Relaxed structures: PbIn2ZrO6

In PbIn2ZrO6, every Pb atom was replaced by Ca or Sn. Each began in the structure of PbIn2ZrO6, and the atoms and the lattice relaxed within its symmetry.

CaIn2ZrO6 (R32), unstable to distortion according to a learned potential, relaxed in PBE (VASP):
{"group": "R32", "cell": {"a": 5.774, "c": 14.028}, "sites": [["Ca", "3a", 0, 0, 0], ["In", "6c", 0, 0, 0.2526], ["O", "9d", 0, 0.3856, 0], ["O", "9e", 0, 0.6538, 0.5], ["Zr", "3b", 0, 0, 0.5]]}

SnIn2ZrO6 (R32), unstable to distortion according to a learned potential, relaxed in PBE (VASP):
{"group": "R32", "cell": {"a": 5.824, "c": 14.197}, "sites": [["In", "6c", 0, 0, 0.2505], ["O", "9d", 0, 0.3951, 0], ["O", "9e", 0, 0.6571, 0.5], ["Sn", "3a", 0, 0, 0], ["Zr", "3b", 0, 0, 0.5]]}

CaIn2ZrO6 (R32), held on the lattice of PbIn2ZrO6, relaxed in r2SCAN (VASP):
{"group": "R32", "cell": {"a": 5.794, "c": 14.016}, "sites": [["Ca", "3a", 0, 0, 0], ["In", "6c", 0, 0, 0.2528], ["O", "9d", 0, 0.3882, 0], ["O", "9e", 0, 0.6541, 0.5], ["Zr", "3b", 0, 0, 0.5]]}

CaIn2ZrO6 (R32), held on the lattice of PbIn2ZrO6, relaxed in PBE (VASP):
{"group": "R32", "cell": {"a": 5.849, "c": 14.23}, "sites": [["Ca", "3a", 0, 0, 0], ["In", "6c", 0, 0, 0.2536], ["O", "9d", 0, 0.3849, 0], ["O", "9e", 0, 0.657, 0.5], ["Zr", "3b", 0, 0, 0.5]]}
